Relaxed structures: HfV2MoO6

In HfV2MoO6, a fraction x of the V atoms was replaced by Nb. Every composition used one cell of 10 atoms with 2 of these sites, and the atoms and the lattice relaxed.

HfV2MoO6 (R3), spin-polarized, relaxed in r2SCAN (VASP):
{"group": "R3", "cell": {"a": 4.986, "c": 14.986}, "sites": [["Hf", "3a", 0, 0, 0.008], ["Mo", "3a", 0, 0, 0.5127], ["O", "9b", 0.014, 0.3397, 0.2708], ["O", "9b", 0.0225, 0.6813, 0.769], ["V", "3a", 0, 0, 0.1932], ["V", "3a", 0, 0, 0.6934]]}

HfV2MoO6 (R3), spin-polarized, relaxed in PBEsol (VASP):
{"group": "R3", "cell": {"a": 4.93, "c": 14.975}, "sites": [["Hf", "3a", 0, 0, 0.995], ["Mo", "3a", 0, 0, 0.4912], ["O", "9b", 0.0008, 0.6494, 0.5685], ["O", "9b", 0.0063, 0.3502, 0.0672], ["V", "3a", 0, 0, 0.3122], ["V", "3a", 0, 0, 0.8118]]}

HfNbVMoO6 (R3), spin-polarized, relaxed in PBEsol (VASP) (doubtful):
{"group": "R3", "cell": {"a": 5.243, "c": 14.149}, "sites": [["Hf", "3a", 0, 0, 0.9958], ["Mo", "3a", 0, 0, 0.4845], ["Nb", "3a", 0, 0, 0.3061], ["O", "9b", 0, 0.3266, 0.7311], ["O", "9b", 0.0038, 0.6879, 0.8966], ["V", "3a", 0, 0, 0.8036]]}

HfNb2MoO6 (R3), unstable to distortion according to a learned potential, relaxed in r2SCAN (VASP):
{"group": "R3", "cell": {"a": 5.02, "c": 16.075}, "sites": [["Hf", "3a", 0, 0, 0.0056], ["Mo", "3a", 0, 0, 0.5115], ["Nb", "3a", 0, 0, 0.187], ["Nb", "3a", 0, 0, 0.6881], ["O", "9b", 0.0125, 0.3406, 0.2683], ["O", "9b", 0.0172, 0.6731, 0.7618]]}

HfNb2MoO6 (R3), unstable to distortion according to a learned potential, relaxed in PBEsol (VASP):
{"group": "R3", "cell": {"a": 4.974, "c": 16.037}, "sites": [["Hf", "3a", 0, 0, 0.0112], ["Mo", "3a", 0, 0, 0.5158], ["Nb", "3a", 0, 0, 0.1912], ["Nb", "3a", 0, 0, 0.6919], ["O", "9b", 0.0112, 0.6701, 0.7676], ["O", "9b", 0.0137, 0.3422, 0.2713]]}
